Relaxed structures: CeSiO4

Films of CeSiO4 with (110) faces were cut to different thicknesses. Each has the bulk's composition, and bare surfaces. The in-plane lattice was held at the bulk's, and all atoms relaxed.

CeSiO4 (I41/amd), relaxed in HSE06 (VASP):
{"group": "I4_1/amd", "origin": 2, "cell": {"a": 6.961, "c": 6.194}, "sites": [["Ce", "4b", 0, 0.25, 0.375], ["O", "16h", 0, 0.071, 0.7049], ["Si", "4a", 0, 0.25, 0.875]]}

CeSiO4 (I41/amd), relaxed in PBEsol (VASP):
{"group": "I4_1/amd", "origin": 2, "cell": {"a": 6.978, "c": 6.223}, "sites": [["Ce", "4b", 0, 0.25, 0.375], ["O", "16h", 0, 0.07, 0.705], ["Si", "4a", 0, 0.25, 0.875]]}

The (110) surface of CeSiO4 (I41/amd), 4.9 Å film, relaxed in HSE06 (VASP):
12
Lattice="5.813 -0.0047 0 -2.5102 5.2431 0 0 0 17.2433" pbc="T T F"
O 1.203 0.736 6.473
O 2.1 4.502 6.473
Si 0 0 7.3
Ce 1.651 2.619 7.452
O -0.386 1.347 8.207
O 3.688 3.891 8.207
O 2.521 1.345 9.036
O 0.782 3.894 9.036
Ce -1.255 2.622 9.792
Si 2.907 -0.002 9.943
O 4.109 0.734 10.77
O -0.806 4.504 10.77

The (110) surface of CeSiO4 (I41/amd), 4.9 Å film, relaxed in PBEsol (VASP):
12
Lattice="5.8334 0.0006 0 -2.5142 5.2638 0 0 0 17.2433" pbc="T T F"
O 1.22 0.719 6.463
O 2.1 4.545 6.463
Si 0 0 7.293
Ce 1.66 2.632 7.45
O -0.379 1.357 8.205
O 3.698 3.907 8.205
O 2.538 1.357 9.038
O 0.781 3.907 9.038
Ce -1.257 2.632 9.793
Si 2.917 0 9.951
O 4.136 0.719 10.78
O -0.817 4.545 10.78

The (110) surface of CeSiO4 (I41/amd), 4.9 Å film, relaxed in r2SCAN (VASP):
12
Lattice="5.845 0.0043 0 -2.5159 5.2758 0 0 0 17.2433" pbc="T T F"
O 1.212 0.711 6.47
O 2.117 4.569 6.47
Si 0 0 7.302
Ce 1.665 2.64 7.438
O -0.385 1.35 8.205
O 3.714 3.93 8.205
O 2.538 1.352 9.038
O 0.791 3.928 9.038
Ce -1.258 2.638 9.805
Si 2.923 0.002 9.941
O 4.135 0.714 10.773
O -0.806 4.566 10.773

The (110) surface of CeSiO4 (I41/amd), 9.9 Å film, relaxed in HSE06 (VASP):
24
Lattice="5.813 -0.0047 0 -2.5102 5.2431 0 0 0 22.1781" pbc="T T F"
O 1.209 0.727 6.482
O 2.094 4.511 6.482
Si 0 0 7.315
Ce 1.651 2.619 7.45
O -0.347 1.343 8.229
O 3.65 3.895 8.229
O 2.675 1.362 8.989
O 0.628 3.877 8.989
Si 2.907 -0.002 9.864
Ce -1.255 2.622 9.851
O 4.2 0.438 10.748
O -0.898 4.801 10.748
O 0.357 2.179 11.43
O 2.945 3.059 11.43
Ce 0 0 12.327
Si 1.651 2.619 12.314
O 1.883 1.255 13.19
O 1.42 3.983 13.19
O 4.905 1.274 13.949
O -1.602 3.965 13.949
Ce 2.907 -0.002 14.728
Si -1.255 2.622 14.863
O 3.349 1.89 15.696
O -0.046 3.349 15.696

The (110) surface of CeSiO4 (I41/amd), 9.9 Å film, relaxed in PBEsol (VASP):
24
Lattice="5.8334 0.0006 0 -2.5142 5.2638 0 0 0 22.1781" pbc="T T F"
O 1.224 0.715 6.467
O 2.095 4.55 6.467
Si 0 0 7.304
Ce 1.66 2.632 7.444
O -0.342 1.353 8.224
O 3.662 3.911 8.224
O 2.68 1.372 8.982
O 0.64 3.893 8.982
Ce -1.257 2.632 9.85
Si 2.917 0 9.863
O 4.22 0.442 10.753
O -0.9 4.823 10.753
O 0.357 2.191 11.425
O 2.963 3.073 11.425
Ce 0 0 12.328
Si 1.66 2.632 12.315
O 1.897 1.261 13.196
O 1.423 4.004 13.196
O 4.919 1.279 13.954
O -1.599 3.985 13.954
Ce 2.917 0 14.734
Si -1.257 2.632 14.874
O 3.352 1.918 15.711
O -0.033 3.347 15.711
